Relaxed structures: SnSb2Te4

In SnSb2Te4, one Sb atom in 8 was replaced by Hf or Hg. All runs used one cell of 28 atoms, in which the atoms and the lattice relaxed.

Hf substituting for Sb in SnSb2Te4 (R-3m), 1 in 8, relaxed in r2SCAN+rVV10:
{"group": "R3m", "cell": {"a": 8.693, "c": 41.77}, "sites": [["Hf", "3a", 0, 0, 0.5785], ["Sb", "3a", 0, 0, 0.4285], ["Sb", "9b", 0.0003, 0.5002, 0.5739], ["Sb", "9b", 0.0013, 0.5006, 0.4248], ["Sn", "3a", 0, 0, 0.0048], ["Sn", "9b", 0.0011, 0.5005, 0.9993], ["Te", "3a", 0, 0, 0.1298], ["Te", "3a", 0, 0, 0.2879], ["Te", "3a", 0, 0, 0.7104], ["Te", "3a", 0, 0, 0.8681], ["Te", "9b", 0.0003, 0.5001, 0.1316], ["Te", "9b", 0.0163, 0.5082, 0.2858], ["Te", "9b", 0.1677, 0.3353, 0.0439], ["Te", "9b", 0.1765, 0.353, 0.2046]]}

Hf substituting for Sb in SnSb2Te4 (R-3m), 1 in 8, relaxed in rVV10:
{"group": "R3m", "cell": {"a": 8.888, "c": 41.779}, "sites": [["Hf", "3a", 0, 0, 0.4224], ["Sb", "3a", 0, 0, 0.57], ["Sb", "9b", 0.0003, 0.5001, 0.428], ["Sb", "9b", 0.1672, 0.3344, 0.9063], ["Sn", "3a", 0, 0, 0.9957], ["Sn", "9b", 0.1674, 0.3348, 0.3337], ["Te", "3a", 0, 0, 0.1345], ["Te", "3a", 0, 0, 0.2885], ["Te", "3a", 0, 0, 0.7133], ["Te", "3a", 0, 0, 0.8674], ["Te", "9b", 0.0002, 0.5001, 0.8661], ["Te", "9b", 0.0011, 0.5006, 0.2887], ["Te", "9b", 0.0216, 0.5108, 0.1309], ["Te", "9b", 0.1751, 0.3502, 0.049]]}

Hg substituting for Sb in SnSb2Te4 (R-3m), 1 in 8, relaxed in r2SCAN+rVV10:
{"group": "R3m", "cell": {"a": 8.642, "c": 41.716}, "sites": [["Hg", "3a", 0, 0, 0.0578], ["Sb", "3a", 0, 0, 0.9235], ["Sb", "9b", 0.0008, 0.5004, 0.9269], ["Sb", "9b", 0.1668, 0.3336, 0.4091], ["Sn", "3a", 0, 0, 0.4953], ["Sn", "9b", 0.1671, 0.3343, 0.8344], ["Te", "3a", 0, 0, 0.2123], ["Te", "3a", 0, 0, 0.3685], ["Te", "3a", 0, 0, 0.6326], ["Te", "3a", 0, 0, 0.7898], ["Te", "9b", 0.0021, 0.501, 0.2123], ["Te", "9b", 0.0029, 0.5014, 0.6333], ["Te", "9b", 0.0084, 0.5042, 0.7891], ["Te", "9b", 0.0206, 0.5103, 0.3683]]}

Hg substituting for Sb in SnSb2Te4 (R-3m), 1 in 8, relaxed in rVV10:
{"group": "R3m", "cell": {"a": 8.843, "c": 41.708}, "sites": [["Hg", "3a", 0, 0, 0.4351], ["Sb", "3a", 0, 0, 0.5745], ["Sb", "9b", 0.0001, 0.5001, 0.5716], ["Sb", "9b", 0.0025, 0.5013, 0.4274], ["Sn", "3a", 0, 0, 0.0043], ["Sn", "9b", 0.0017, 0.5008, 0.9996], ["Te", "3a", 0, 0, 0.1346], ["Te", "3a", 0, 0, 0.2868], ["Te", "3a", 0, 0, 0.7117], ["Te", "3a", 0, 0, 0.8645], ["Te", "9b", 0.1674, 0.3348, 0.6202], ["Te", "9b", 0.1677, 0.3353, 0.198], ["Te", "9b", 0.1699, 0.3398, 0.0453], ["Te", "9b", 0.1723, 0.3445, 0.4675]]}
